Relaxed structures: Pt3PdSi2

The amount of As in Pt3PdSi2 was varied, by putting it in place of one Si atom in cells of 24 and 12 atoms. In each cell the atoms and the lattice relaxed.

Pt3PdSi2 (C222), relaxed in r2SCAN (VASP):
{"group": "C222", "cell": {"a": 5.587, "b": 5.949, "c": 5.577}, "sites": [["Pd", "2c", 0, 0.5, 0.5], ["Pt", "2a", 0, 0, 0], ["Pt", "2b", 0, 0.5, 0], ["Pt", "2d", 0, 0, 0.5], ["Si", "4k", 0.25, 0.25, 0.7517]]}

As substituting for Si in Pt3PdSi2 (C222), 12.5% As, relaxed in PBE (VASP):
24
Lattice="-5.6123 -0.0075 -5.6092 5.6123 0.0075 -5.6092 -0.008 -6.0943 5.6092" pbc="T T T"
Pt -0.03 -0.067 -8.436
Si -1.405 -1.525 -6.997
Pt -0.007 -6.081 -5.612
Pt 0.001 -3.061 -5.609
Pt -2.789 -2.998 -5.591
Pt -0.022 -0.053 -5.591
Pt 2.82 -0.04 -5.589
Si -1.41 -4.572 -4.219
Si -4.213 -1.532 -4.218
Si 1.403 -1.519 -4.218
Pd -2.82 -6.077 -2.8
Pt -2.81 -3.067 -2.799
Pd -0.018 -2.984 -2.821
Pt 2.832 -2.976 -2.827
Pd -2.792 -0.067 -2.821
Si -4.215 -4.576 -1.389
As 1.397 -4.569 -1.416
Si -1.405 -1.525 -1.385
Pt -2.82 -6.085 0.001
Pt -2.812 -3.064 -0.003
Pt -0.018 -3.003 0.02
Si -1.408 -4.573 1.39
Pt -0.008 -6.078 2.81
Pd 0.002 -3.068 2.809

As substituting for Si in Pt3PdSi2 (C222), 25% As, relaxed in PBE (VASP):
12
Lattice="5.5917 0.0157 0 -0.0166 -6.2315 0 -2.7876 3.1079 -5.5858" pbc="T T T"
Pt -2.788 -3.062 -5.573
Pt -0.008 -3.061 -5.563
Pt -0.016 -0.061 -5.573
Pt 2.796 -0.047 -5.563
Si -1.394 1.554 -4.267
Si 1.394 -1.554 -4.143
Pd -0.016 -3.176 -2.803
Pt 2.758 -3.18 -2.811
Pt 0.029 0.072 -2.811
Pd 2.804 0.068 -2.803
Si 1.386 -4.67 -1.379
As 4.19 -1.546 -1.396

As substituting for Si in Pt3PdSi2 (C222), 25% As, relaxed in r2SCAN (VASP):
12
Lattice="5.5581 0.0146 0 -0.0154 -6.174 0 -2.7713 3.0797 -5.5513" pbc="T T T"
Pt -2.771 -3.037 -5.539
Pt -0.007 -3.037 -5.532
Pt -0.016 -0.058 -5.539
Pt 2.778 -0.043 -5.532
Si -1.386 1.54 -4.237
Si 1.386 -1.54 -4.122
Pd -0.014 -3.145 -2.786
Pt 2.745 -3.146 -2.791
Pt 0.026 0.066 -2.791
Pd 2.785 0.065 -2.786
Si 1.378 -4.627 -1.37
As 4.165 -1.533 -1.386
